Crystal record: Hf2TeOH2Br2 (Pm)

Hf2TeOH2Br2 was derived from HfSHBr (R3m) by replacing 50% of the S by Te in an ordered pattern, then replacing S by O.

Method
We optimised the atoms and lattice with plane-wave HSE06+D3 in VASP, keeping the symmetry. We then ran G0W0@r2SCAN (VASP) on the result.

Computing times, on virtual CPUs of a shared Intel Xeon server
Method | k-points | One run
HSE06+D3 (VASP) | 2×4×2 | not given
r2SCAN+D3(BJ) (VASP) | 4×7×4 | not given
r2SCAN (GPAW) | 4×7×4 | 4.8 min on 8 CPUs
MGGAC (VASP) | 4×7×4 | not given
DD-RSH-CAM (VASP) | 2×4×2 | not given
G0W0@r2SCAN (VASP) | 3×4×2 | not given
evGW0@PBEsol (VASP) | 2×4×2 | not given
G0W0+BSE (VASP) | 5×9×4 | not given
One run is the wall time to compute the 8-atom cell from scratch, at fixed geometry with those k-points, plus any analysis of its bands, orbitals and charges, which differs between methods. One run of DD-RSH-CAM (VASP) leaves out the run for its permittivity. Semilocal runs correct the energies, forces and stresses of HSE06+D3 (VASP) for a coarse k-mesh, and a single run's time leaves them out. The time of a method with +BSE in its name includes its semilocal bands and screening, but not the run whose gap it borrows.

The G0W0@r2SCAN k-mesh misses a band edge, which was reached by a step of 0.19 eV along the r2SCAN+D3(BJ) bands. Spin-orbit coupling is left out of the properties listed below, though the crystal holds Te. Optical values are for the mean permittivity over polarisations, from direct transitions, broadened by 0.1 eV or more, and lack excitons, local fields and phonons. They have a k-mesh of their own, which can leave them a few per cent off. For G0W0@r2SCAN they come from the transitions of r2SCAN+D3(BJ), all moved by the difference between the direct gaps, which can jump by a few tenths of an eV where that gap changes its k-point or its bands. For HSE06+D3 they come from its own bands, often on a coarser mesh. The onset of absorption is not the band gap. In tests on known crystals, it was typically 23% too low in PBEsol and 8% too low in r2SCAN, but 9% too high with the hybrid HSE06. HSE06+D3 (VASP): In tests on layered crystals, this functional mostly had a layer's own lattice within 1%, but put the layers 2 to 3% too far apart. The HSE06+D3 k-mesh is coarse, which can put its gap about 0.1 eV off.

Structure
data_Hf2TeOH2Br2
_symmetry_space_group_name_H-M 'Pm'
_symmetry_Int_Tables_number 6
_cell_length_a 5.944
_cell_length_b 3.486
_cell_length_c 7.617
_cell_angle_alpha 90
_cell_angle_beta 102.27
_cell_angle_gamma 90
loop_
_atom_site_label
_atom_site_fract_x
_atom_site_fract_y
_atom_site_fract_z
H1 0.3518 0 0.0282
H2 0.8274 0.5 0.0084
O1 0.1362 0.5 0.8811
Te1 0.5903 0 0.7273
Br1 0.2376 0.5 0.2741
Br2 0.7418 0 0.2504
Hf1 0.0153 0 0.9929
Hf2 0.4864 0.5 0.998

Properties
Property | HSE06+D3 | G0W0@r2SCAN
Band gap (eV) | 1.95 | 2.40
Volume per atom (Å³) | 19.28 | n/a
Onset of strong absorption (10 per μm), in eV | 2.76 | 3.11

In HSE06+D3 the gap is indirect; the valence edge is mainly Te p and Hf d. The self-consistent evGW0@PBEsol in the program VASP gives a band gap of 2.34 eV. All-electron LDA in the program FLEUR disagrees on the band gap, giving 1.16 eV. Rev-vdW-DF2 in the program VASP disagrees on the band gap, giving 1.16 eV. Excitons were added by the Bethe-Salpeter equation (G0W0+BSE, in VASP), on r2SCAN bands moved rigidly to the gap of G0W0@r2SCAN. In tests, such excitons' binding energies lay 10 to 90% above those of published calculations. The ions are held still. In a polar crystal their screening weakens the real binding, at times severalfold if it is well under 1 eV. Too narrow a borrowed gap puts the excitons too low by as much, and an index too high. In G0W0+BSE, the lowest direct exciton's binding energy is 0.35 eV and the lowest bright exciton's energy is 2.12 eV. The binding energy counts from the smallest direct gap, and that exciton is bright.

Stability
At 0 K, the machine-learned potential SevenNet-l3i5+D3(BJ) finds no imaginary vibration in a supercell of 32 atoms.